Computed properties of Ta3NbCo8 (R3m)

The starting structure is that of TaCo2 (Fd-3m), with 1/4 of the Ta replaced by Nb in one ordered arrangement.

Method
The geometry is from PBEsol (VASP, 450 eV cutoff) under symmetry constraints. Single-point runs followed with LAK (VASP).

Computing times, on virtual CPUs of a shared server
Method | k-points | One run
PBEsol (VASP) | 8×8×8 | 2.9 min on 16 CPUs
LAK (VASP) | 8×8×8 | 11 min on 16 CPUs
One run is the wall time to compute the 12-atom cell from scratch, at fixed geometry with those k-points, plus any analysis of its bands, orbitals and charges, which differs between methods.

The density of states is a broadened average over interpolated bands, and can be 20% or more from the value at the Fermi level itself. The spins were started parallel.

Structure
The crystal is trigonal, R3m (No. 160, hexagonal axes), with a = 4.693 Å, c = 22.989 Å. Its sites are Co 9b (0.3320, 0.1660, 0.2289), 3a (0, 0, 0.3124), 9b (0.0007, 0.5004, 0.0628), 3a (0, 0, 0.8125); Nb 3a (0, 0, 0.9992); Ta 3a (0, 0, 0.6261), 3a (0, 0, 0.1239), 3a (0, 0, 0.5008).

Properties
Formation energy (eV/atom): PBEsol gives −0.245
Spin moment per atom (μB): PBEsol gives 0.13, LAK gives 1.14
Volume per atom (Å³): PBEsol gives 12.18
Density of states within 0.4 eV of E_F (states/eV per atom): PBEsol gives 1.43, LAK gives 0.80

It has no band gap in PBEsol, and the states at the Fermi level are mainly Co d.